TiZr3S2Se6 (Pm)

TiZr3S2Se6 was built from HfZr3S2Se6 (Pm; itself made from ZrSe2 by substitution) by replacing Hf by Ti.

VASP relaxed the cell in PBE+D3(BJ), with PBE PAW potentials (S, Ti_sv, Se, Zr_sv), a 500 eV cutoff, Gaussian smearing of 0.1 eV.

Computing times, on virtual CPUs of a shared server
Method | k-points | One run
PBE+D3(BJ) (VASP) | 5×9×3 | 3.1 min on 6 CPUs
One run is the wall time to compute the 12-atom cell from scratch, at fixed geometry with those k-points, plus any analysis of its bands, orbitals and charges, which differs between methods.

The density of states is a broadened average over interpolated bands, and can be 20% or more from the value at the Fermi level itself. The formation energy's elemental references include the S8 molecule.

The crystal is monoclinic, Pm (No. 6), with a = 6.323 Å, b = 3.649 Å, c = 11.883 Å, β = 90.3°. Its sites are S 1b (0.835, 1/2, 0.1243), 1a (0.350, 0, 0.6154); Se 1b (0.820, 1/2, 0.6361), 1a (0.662, 0, 0.8640), 1a (0.658, 0, 0.3726), 1b (0.166, 1/2, 0.8642), 1a (0.333, 0, 0.1400), 1b (0.175, 1/2, 0.3689); Zr 1a (0.997, 0, 0.0035), 1a (0.005, 0, 0.5050), 1b (0.502, 1/2, 0.0029); Ti 1b (0.497, 1/2, 0.5031).

Property | PBE+D3(BJ)
Formation energy (eV/atom) | −1.346
Volume per atom (Å³) | 22.85
Density of states within 0.4 eV of E_F (states/eV per atom) | 0.17

It has no band gap in PBE+D3(BJ), and the states at the Fermi level are mainly Se p and Ti d.